Relaxed structures: InAlPSb

The amount of As in InAlPSb was varied, by putting it in place of one Sb atom in cells of 64, 32 and 16 atoms. In each cell the atoms and the lattice relaxed.

InAlPSb (P2221), relaxed in SCAN (VASP):
{"group": "P222_1", "cell": {"a": 5.998, "b": 6.02, "c": 5.981}, "sites": [["Al", "2c", 0, 0.2824, 0.25], ["In", "2d", 0.5, 0.27, 0.75], ["P", "2b", 0.2308, 0.5, 0.5], ["Sb", "2a", 0.2279, 0, 0]]}

InAlPSb (P2221), relaxed in LC-ωPBE (our DFT code):
{"group": "P222_1", "cell": {"a": 5.931, "b": 5.932, "c": 5.914}, "sites": [["Al", "2a", 0.2797, 0, 0.5], ["In", "2b", 0.2715, 0.5, 0], ["P", "2d", 0.5, 0.2336, 0.25], ["Sb", "2c", 0, 0.2309, 0.75]]}

As substituting for Sb in InAlPSb (P2221), 6.25% As, relaxed in HSE06 (our DFT code):
64
Lattice="0 12.01 -0.0052 0 -5.9999 -11.9705 -12.0036 -6.005 0.0026" pbc="T T T"
P -7.416 -2.959 -11.97
P -1.361 3.049 -11.966
Al -11.938 -10.416 -10.553
In -9.004 -7.636 -10.473
Al -12.002 -4.3 -10.476
Al -6.023 -4.292 -10.479
In -2.976 -1.644 -10.485
In -9.079 -1.537 -10.537
Al -6.002 1.685 -10.477
In -3.012 4.39 -10.471
P -10.614 -9.051 -9.012
Sb -7.371 -6.001 -8.982
P -10.619 -2.966 -8.997
P -4.611 -3.001 -8.984
Sb -7.387 -0.004 -8.997
Sb -1.358 0 -8.987
P -4.618 3.002 -8.98
Sb -1.35 6.007 -8.999
Al -11.995 -7.717 -7.508
In -9.007 -4.36 -7.5
In -2.989 -4.377 -7.489
Al -6.008 -1.692 -7.492
In -9.002 1.621 -7.48
In -2.998 1.622 -7.487
Al -6.003 4.32 -7.484
Al -0.003 4.327 -7.479
Sb -10.638 -6.007 -6.009
P -7.391 -3 -5.985
P -1.377 -3 -5.985
Sb -10.638 0.007 -5.961
Sb -4.634 -0.002 -5.988
P -7.389 3.005 -5.988
P -1.388 3.005 -5.988
Sb -4.634 6.013 -5.988
Al -6.008 -4.308 -4.478
In -9.007 -1.639 -4.47
In -2.989 -1.623 -4.482
Al -11.995 1.717 -4.463
Al -6.003 1.69 -4.491
Al -0.003 1.683 -4.497
In -9.002 4.389 -4.496
In -2.998 4.388 -4.489
P -10.619 -3.033 -2.974
P -4.611 -2.999 -2.986
Sb -7.371 0.001 -2.989
Sb -1.35 0.003 -2.977
P -4.618 3.008 -2.996
P -10.614 3.051 -2.958
Sb -7.387 6.014 -2.978
Sb -1.358 6.01 -2.989
Al -12.002 -1.7 -1.495
Al -6.023 -1.707 -1.491
In -9.004 1.636 -1.497
In -3.012 1.62 -1.504
Al -6.002 4.325 -1.498
In -2.976 7.654 -1.491
In -9.079 -4.463 -1.434
Al -11.938 4.416 -1.418
P -7.416 -3.041 -0.001
Sb -10.635 0 0
Sb -4.657 0 0
P -1.361 2.961 -0.009
As -10.642 6.005 -0.003
Sb -4.609 6.005 -0.003

As substituting for Sb in InAlPSb (P2221), 6.25% As, relaxed in PBEsol (our DFT code):
64
Lattice="0 11.9797 -0.0054 0 -5.9845 -11.9449 -11.9522 -5.9898 0.0027" pbc="T T T"
P -7.393 -2.95 -11.944
P -1.362 3.045 -11.941
Al -11.885 -10.383 -10.533
In -8.965 -7.613 -10.451
Al -11.951 -4.278 -10.453
Al -5.998 -4.27 -10.457
In -2.961 -1.637 -10.463
In -9.041 -1.527 -10.515
Al -5.976 1.69 -10.455
In -3.001 4.385 -10.449
P -10.562 -9.031 -8.995
Sb -7.33 -5.986 -8.963
P -10.565 -2.958 -8.977
P -4.583 -2.993 -8.966
Sb -7.347 -0.005 -8.978
Sb -1.343 0 -8.967
P -4.591 2.994 -8.96
Sb -1.336 5.993 -8.98
Al -11.943 -7.711 -7.494
In -8.968 -4.354 -7.485
In -2.976 -4.37 -7.472
Al -5.982 -1.699 -7.476
In -8.964 1.611 -7.463
In -2.985 1.613 -7.471
Al -5.977 4.298 -7.468
Al -0.003 4.306 -7.462
Sb -10.602 -5.993 -5.999
P -7.367 -2.992 -5.972
P -1.378 -2.992 -5.972
Sb -4.623 -0.002 -5.975
P -7.366 2.998 -5.975
P -1.39 2.998 -5.975
Sb -4.623 5.998 -5.975
Sb -10.602 0.008 -5.946
Al -5.982 -4.286 -4.468
In -8.968 -1.631 -4.46
In -2.976 -1.614 -4.472
Al -11.943 1.726 -4.451
Al -5.977 1.697 -4.482
Al -0.003 1.689 -4.489
In -8.964 4.384 -4.487
In -2.985 4.382 -4.479
P -10.565 -3.027 -2.968
P -4.583 -2.991 -2.979
Sb -7.33 0.001 -2.982
Sb -1.336 0.002 -2.971
P -4.591 3.002 -2.99
Sb -7.347 6 -2.973
Sb -1.343 5.995 -2.983
P -10.562 3.047 -2.95
Al -11.951 -1.706 -1.492
Al -5.998 -1.715 -1.488
In -8.965 1.628 -1.494
In -3.001 1.61 -1.502
Al -5.976 4.305 -1.495
In -2.961 7.632 -1.488
In -9.041 -4.457 -1.43
Al -11.885 4.399 -1.412
P -7.393 -3.035 -0.001
Sb -10.599 0 0
Sb -4.648 0 0
P -1.362 2.951 -0.01
As -10.602 5.99 -0.003
Sb -4.595 5.99 -0.003

As substituting for Sb in InAlPSb (P2221), 6.25% As, relaxed in r2SCAN (our DFT code):
64
Lattice="0 12.0213 -0.0054 0 -6.0052 -11.9822 -12.02 -6.0106 0.0027" pbc="T T T"
P -7.423 -2.961 -11.982
P -1.358 3.054 -11.978
Al -11.953 -10.428 -10.565
In -9.016 -7.644 -10.483
Al -12.018 -4.302 -10.486
Al -6.031 -4.295 -10.489
In -2.979 -1.647 -10.495
In -9.093 -1.537 -10.549
Al -6.01 1.687 -10.488
In -3.017 4.394 -10.482
P -10.633 -9.061 -9.022
Sb -7.38 -6.006 -8.99
P -10.637 -2.968 -9.006
P -4.622 -3.003 -8.993
Sb -7.396 -0.004 -9.007
Sb -1.358 0 -8.996
P -4.628 3.004 -8.988
Sb -1.351 6.013 -9.008
Al -12.011 -7.726 -7.516
In -9.019 -4.363 -7.508
In -2.993 -4.38 -7.496
Al -6.016 -1.694 -7.5
In -9.014 1.623 -7.486
In -3.002 1.624 -7.495
Al -6.011 4.323 -7.492
Al -0.003 4.331 -7.486
Sb -10.654 -6.013 -6.016
P -7.397 -3.003 -5.991
P -1.374 -3.003 -5.991
Sb -10.654 0.008 -5.966
Sb -4.641 -0.002 -5.994
P -7.395 3.008 -5.994
P -1.386 3.008 -5.994
Sb -4.641 6.018 -5.994
Al -6.016 -4.311 -4.482
In -9.019 -1.642 -4.474
In -2.993 -1.626 -4.486
Al -12.011 1.721 -4.466
Al -6.011 1.693 -4.496
Al -0.003 1.685 -4.502
In -9.014 4.393 -4.501
In -3.002 4.392 -4.493
P -10.637 -3.037 -2.977
P -4.622 -3.002 -2.989
Sb -7.38 0.001 -2.992
Sb -1.351 0.003 -2.979
P -4.628 3.012 -2.999
P -10.633 3.056 -2.96
Sb -7.396 6.02 -2.981
Sb -1.358 6.016 -2.991
Al -12.018 -1.703 -1.496
Al -6.031 -1.71 -1.493
In -9.016 1.639 -1.499
In -3.017 1.622 -1.506
Al -6.01 4.329 -1.5
In -2.979 7.663 -1.492
In -9.093 -4.468 -1.434
Al -11.953 4.422 -1.417
P -7.423 -3.044 0
Sb -10.651 0 0
Sb -4.665 0 0
P -1.358 2.962 -0.01
As -10.66 6.011 -0.003
Sb -4.615 6.011 -0.003

As substituting for Sb in InAlPSb (P2221), 6.25% As, relaxed in LC-ωPBE (our DFT code):
64
Lattice="0 11.8752 -0.0048 0 -5.9328 -11.7778 -11.8099 -5.9376 0.0024" pbc="T T T"
P -7.311 -2.926 -11.777
P -1.351 3.014 -11.774
Al -11.744 -10.309 -10.382
In -8.934 -1.524 -10.37
In -8.858 -7.555 -10.304
Al -11.808 -4.265 -10.307
Al -5.926 -4.256 -10.311
In -2.927 -1.632 -10.316
Al -5.904 1.654 -10.309
In -2.963 4.336 -10.303
P -10.43 -8.948 -8.866
P -10.435 -2.932 -8.853
Sb -7.286 -0.003 -8.854
Sb -1.346 5.94 -8.854
Sb -7.27 -5.933 -8.836
P -4.524 -2.967 -8.84
Sb -1.355 0 -8.841
P -4.531 2.969 -8.835
Al -11.802 -7.618 -7.386
In -8.862 -4.304 -7.381
In -2.941 -4.321 -7.37
Al -5.912 -1.66 -7.372
In -8.855 1.608 -7.359
In -2.95 1.61 -7.367
Al -5.906 4.284 -7.364
Al -0.003 4.291 -7.357
Sb -10.445 -5.939 -5.913
P -7.286 -2.966 -5.889
P -1.369 -2.966 -5.889
Sb -10.445 0.006 -5.865
Sb -4.54 -0.003 -5.891
P -7.282 2.971 -5.891
P -1.379 2.971 -5.891
Sb -4.54 5.945 -5.891
Al -5.912 -4.273 -4.406
In -8.862 -1.629 -4.396
In -2.941 -1.611 -4.408
Al -11.802 1.685 -4.392
Al -5.906 1.658 -4.419
Al -0.003 1.652 -4.425
In -8.855 4.334 -4.424
In -2.95 4.332 -4.416
P -10.435 -3.001 -2.925
P -4.524 -2.966 -2.938
Sb -7.27 0 -2.941
Sb -1.346 0.002 -2.929
P -10.43 3.015 -2.912
P -4.531 2.974 -2.947
Sb -7.286 5.946 -2.929
Sb -1.355 5.943 -2.941
Al -11.808 -1.668 -1.471
Al -5.926 -1.677 -1.467
In -8.858 1.622 -1.473
In -2.963 1.607 -1.48
Al -5.904 4.289 -1.473
In -2.927 7.574 -1.467
In -8.934 -4.409 -1.408
Al -11.744 4.376 -1.396
P -7.311 -3.007 -0.001
Sb -10.445 0 0
Sb -4.564 0 0
P -1.351 2.928 -0.008
As -10.455 5.938 -0.002
Sb -4.514 5.938 -0.002

As substituting for Sb in InAlPSb (P2221), 12.5% As, relaxed in HSE06 (our DFT code):
32
Lattice="-5.9869 -5.986 -5.9664 5.9869 5.9964 -5.9769 5.9869 -5.986 -5.9664" pbc="T T T"
P 7.372 -3.02 -14.957
Sb 4.639 -5.98 -14.937
Al 5.988 -1.69 -13.455
In 3.001 -4.351 -13.442
Sb 1.366 -5.981 -11.938
P 4.581 -2.955 -11.941
Al 0.066 -10.385 -10.518
In 2.923 -1.527 -10.509
In 3.001 -7.611 -10.434
Al -0.006 -4.285 -10.443
Al 5.97 -4.286 -10.45
In 8.972 -1.623 -10.431
P 1.382 -2.959 -8.975
Sb 4.613 0.004 -8.97
Sb -1.374 -5.98 -8.94
Sb 4.639 -5.982 -8.939
P 7.369 -3.016 -8.935
In 2.985 -4.352 -7.479
Al -0.017 -1.689 -7.46
Al 5.981 -1.69 -7.467
In 3.012 1.646 -7.461
In -3.064 -4.448 -7.4
Al 6.053 4.41 -7.392
As -4.628 -5.986 -5.966
Sb 1.361 -5.986 -5.966
P -1.406 -3.021 -5.969
P 4.629 -3.026 -5.973
Sb 1.369 0.005 -5.972
P 4.629 3.036 -5.97
Al 0.002 -4.285 -4.455
In 3.012 -1.635 -4.482
P 1.385 -2.956 -2.953

As substituting for Sb in InAlPSb (P2221), 12.5% As, relaxed in PBEsol (our DFT code):
32
Lattice="-5.9608 -5.9723 -5.9526 5.9608 5.9834 -5.9638 5.9608 -5.9723 -5.9526" pbc="T T T"
Sb 4.627 -5.965 -14.903
P 7.346 -3.015 -14.924
In 2.987 -4.344 -13.412
Al 5.963 -1.698 -13.426
Sb 1.352 -5.967 -11.911
P 4.553 -2.946 -11.914
Al 0.068 -10.355 -10.496
In 2.91 -1.517 -10.486
In 2.987 -7.59 -10.409
Al -0.006 -4.264 -10.42
Al 5.943 -4.265 -10.427
In 8.931 -1.614 -10.407
P 1.384 -2.95 -8.955
Sb -1.358 -5.965 -8.92
Sb 4.627 -5.968 -8.919
P 7.344 -3.011 -8.914
Sb 4.603 0.004 -8.949
In 2.97 -4.347 -7.462
In -3.051 -4.444 -7.383
Al -0.018 -1.696 -7.442
Al 5.954 -1.697 -7.449
In 3.001 1.638 -7.444
Al 6.029 4.394 -7.373
As -4.613 -5.972 -5.953
Sb 1.344 -5.972 -5.953
P -1.408 -3.015 -5.955
P 4.601 -3.021 -5.958
Sb 1.355 0.006 -5.958
P 4.601 3.033 -5.958
In 3.001 -1.627 -4.472
Al 0.002 -4.264 -4.443
P 1.385 -2.946 -2.945

As substituting for Sb in InAlPSb (P2221), 12.5% As, relaxed in r2SCAN (our DFT code):
32
Lattice="-5.9946 -5.9913 -5.9715 5.9946 6.0023 -5.9826 5.9946 -5.9913 -5.9715" pbc="T T T"
Sb 4.646 -5.985 -14.951
P 7.378 -3.023 -14.971
In 3.005 -4.353 -13.455
Al 5.996 -1.693 -13.468
P 4.591 -2.957 -11.952
Sb 1.367 -5.986 -11.949
Al 0.068 -10.396 -10.529
Al -0.006 -4.287 -10.453
Al 5.977 -4.289 -10.459
In 2.926 -1.527 -10.52
In 3.005 -7.618 -10.442
In 8.983 -1.625 -10.44
P 1.38 -2.961 -8.983
Sb 4.62 0.005 -8.978
Sb -1.374 -5.985 -8.948
Sb 4.646 -5.987 -8.946
P 7.374 -3.019 -8.942
In 2.989 -4.355 -7.485
Al -0.018 -1.691 -7.467
Al 5.988 -1.693 -7.473
In 3.017 1.649 -7.467
In -3.069 -4.453 -7.406
Al 6.062 4.416 -7.396
As -4.636 -5.991 -5.972
Sb 1.361 -5.991 -5.972
P -1.404 -3.023 -5.974
P 4.639 -3.03 -5.978
Sb 1.369 0.005 -5.977
P 4.639 3.041 -5.976
Al 0.002 -4.287 -4.458
In 3.017 -1.638 -4.487
P 1.383 -2.957 -2.954

As substituting for Sb in InAlPSb (P2221), 12.5% As, relaxed in LC-ωPBE (our DFT code):
32
Lattice="-5.8974 -5.9005 -5.8844 5.8974 5.9091 -5.8931 5.8974 -5.9005 -5.8844" pbc="T T T"
Sb 4.551 -5.895 -14.733
P 7.274 -2.977 -14.748
In 2.957 -4.285 -13.257
Al 5.9 -1.654 -13.267
Sb 1.366 -5.896 -11.773
P 4.5 -2.914 -11.775
Al 0.067 -10.246 -10.372
In 2.878 -1.514 -10.367
In 2.957 -7.508 -10.289
Al -0.007 -4.239 -10.297
Al 5.88 -4.238 -10.306
In 8.839 -1.611 -10.285
P 1.372 -2.917 -8.852
Sb -1.376 -5.895 -8.815
Sb 4.551 -5.897 -8.814
P 7.27 -2.974 -8.81
Sb 4.521 0.003 -8.847
In 2.941 -4.281 -7.376
Al -0.017 -1.654 -7.356
Al 5.89 -1.652 -7.365
In 2.968 1.629 -7.356
In -3.02 -4.378 -7.295
Al 5.964 4.354 -7.289
As -4.541 -5.9 -5.884
Sb 1.364 -5.9 -5.884
P -1.398 -2.978 -5.886
P 4.548 -2.982 -5.89
Sb 1.368 0.004 -5.889
P 4.548 2.99 -5.887
Al 0.002 -4.238 -4.395
In 2.968 -1.62 -4.421
P 1.376 -2.915 -2.914

As substituting for Sb in InAlPSb (P2221), 25% As, relaxed in HSE06 (our DFT code):
16
Lattice="-5.9608 -0.0099 5.9461 5.9608 -0.0099 5.9461 0 5.9524 5.9361" pbc="T T T"
Al 0.048 4.349 4.508
As -4.601 -0.01 5.946
Sb 1.358 -0.01 5.946
P -1.374 2.975 5.933
Al -0.004 1.675 7.429
In -2.984 4.323 7.429
In 2.932 4.395 7.384
Sb -1.354 -0.009 8.919
P -4.594 2.966 8.914
P 1.386 2.966 8.914
Sb -1.354 5.941 8.909
In 2.932 1.537 10.445
In -2.984 1.609 10.4
Al -0.004 4.257 10.399
P -1.374 2.958 11.895
Al 0.048 1.583 13.321

As substituting for Sb in InAlPSb (P2221), 25% As, relaxed in PBEsol (our DFT code):
16
Lattice="-5.9344 -0.0104 5.9332 5.9344 -0.0104 5.9332 0 5.9394 5.9227" pbc="T T T"
Al 0.051 4.334 4.5
As -4.582 -0.01 5.933
Sb 1.34 -0.01 5.933
P -1.374 2.97 5.918
Al -0.005 1.683 7.414
In -2.975 4.317 7.411
In 2.922 4.39 7.368
Sb -1.34 -0.007 8.902
P -4.572 2.959 8.895
P 1.391 2.959 8.895
Sb -1.34 5.926 8.887
In 2.922 1.528 10.421
In -2.975 1.602 10.379
Al -0.005 4.236 10.376
P -1.374 2.948 11.871
Al 0.051 1.585 13.289

As substituting for Sb in InAlPSb (P2221), 25% As, relaxed in r2SCAN (our DFT code):
16
Lattice="-5.9678 -0.0104 5.9509 5.9678 -0.0104 5.9509 0 5.957 5.9404" pbc="T T T"
Al 0.049 4.354 4.512
P -1.371 2.979 5.938
As -4.608 -0.01 5.951
Sb 1.358 -0.01 5.951
Al -0.004 1.677 7.435
In -2.989 4.326 7.434
In 2.935 4.398 7.388
Sb -1.354 -0.009 8.926
P -4.604 2.968 8.921
P 1.385 2.968 8.921
Sb -1.354 5.945 8.916
In -2.989 1.61 10.408
Al -0.004 4.259 10.407
In 2.935 1.538 10.454
P -1.371 2.958 11.904
Al 0.049 1.582 13.33

As substituting for Sb in InAlPSb (P2221), 25% As, relaxed in SCAN (VASP):
16
Lattice="-5.9449 -0.0108 5.9341 5.9449 -0.0108 5.9341 0 5.9435 5.9232" pbc="T T T"
Sb -1.348 -0.006 2.978
Al 0.054 4.334 4.489
As -4.602 -0.011 5.934
Sb 1.346 -0.011 5.934
P -1.375 2.98 5.917
Al -0.008 1.686 7.41
In -2.971 4.34 7.412
In 2.918 4.392 7.361
Sb -1.348 -0.016 8.89
P -4.56 2.961 8.896
P 1.385 2.961 8.896
In 2.918 1.529 10.43
In -2.971 1.582 10.379
Al -0.008 4.236 10.381
P -1.375 2.942 11.874
Al 0.054 1.588 13.302

As substituting for Sb in InAlPSb (P2221), 25% As, relaxed in LC-ωPBE (our DFT code):
16
Lattice="-5.8764 -0.0082 5.8626 5.8764 -0.0082 5.8626 0 5.8663 5.8543" pbc="T T T"
Al 0.048 4.296 4.444
P -1.369 2.932 5.85
As -4.518 -0.008 5.863
Sb 1.36 -0.008 5.863
Al -0.003 1.642 7.324
In -2.94 4.257 7.327
In 2.888 4.327 7.279
Sb -1.353 -0.008 8.791
P -4.515 2.925 8.79
P 1.379 2.925 8.79
Sb -1.353 5.858 8.788
In 2.888 1.523 10.301
In -2.94 1.593 10.253
Al -0.003 4.208 10.255
P -1.369 2.918 11.73
Al 0.048 1.554 13.135
